Hexagonal Cr4NiGaC2 from first principles

Cr4NiGaC2 was derived from V4NiGaC2 (P-6m2) by replacing V by Cr.

Method
Structure relaxed by r2SCAN in the program VASP. Also run on that structure: RPA@r2SCAN (VASP). Relaxed separately: PBEsol (VASP).

Computing times, on virtual CPUs of a shared Intel Xeon server
Method | k-points | One run
r2SCAN (VASP) | 15×15×3 | 6 min on 2 CPUs
PBEsol (VASP) | 15×15×3 | 2.6 min on 1 CPU
rSCAN (VASP) | 15×15×3 | 4.4 min on 4 CPUs
RPA@r2SCAN (VASP) | n/a | 1.7 h on 16 CPUs
One run is the wall time to compute the 8-atom cell from scratch, at fixed geometry with those k-points, plus any analysis of its bands, orbitals and charges, which differs between methods. The RPA's time for a cell covers about twenty starts of its program, on the primitive cell and several k-meshes, which count as one run.

The properties listed below are for a state with no moment on Cr or Ni. The formation energy's elemental references include diamond-cubic C. The RPA's numerical error is about 5 meV per atom in a crystal with a clear gap and 15 in one without, or at times three times that, so it doesn't resolve smaller differences. Its formation energies count from magnetic elements whose own energies can be 0.1 to 0.2 eV per atom off. Optical values are for the mean permittivity over polarisations, from direct transitions, broadened by 0.1 eV or more, and lack excitons, local fields and phonons. They have a k-mesh of their own (22×22×4), which can leave them a few per cent off. Free electrons have Gaussian fillings of 0.2 eV here, and an assumed damping of 0.1 eV. In tests on known metals, the reflectance of orange or red light was typically 5 points off, but up to 30 in coloured ones such as copper and gold.

Structure
data_Cr4NiGaC2
_symmetry_space_group_name_H-M 'P-6m2'
_symmetry_Int_Tables_number 187
_cell_length_a 2.825
_cell_length_b 2.825
_cell_length_c 12.239
_cell_angle_alpha 90
_cell_angle_beta 90
_cell_angle_gamma 120
loop_
_atom_site_label
_atom_site_fract_x
_atom_site_fract_y
_atom_site_fract_z
C1 0.3333 0.6667 0.2443
Cr1 0.6667 0.3333 0.3309
Cr2 0 0 0.158
Ni1 0.6667 0.3333 0
Ga1 0 0 0.5

Properties
Method | Formation energy (eV/atom) | Volume per atom (Å³) | Reflectance at 589 nm (%) | Refractive index at 589 nm
r2SCAN | 0.113 | 10.57 | 59.2 | 3.34
PBEsol | −0.090 | 10.38 | 59.5 | 3.37
RPA@r2SCAN | −0.046 | n/a | n/a | n/a

It has no band gap in r2SCAN, and the states at the Fermi level are mainly Cr d.

Stability
At 0 K, the machine-learned potential SevenNet-0 finds it unstable, with imaginary vibration in a supercell of 32 atoms (down to 85i cm⁻¹). In r2SCAN it is unstable against its elements.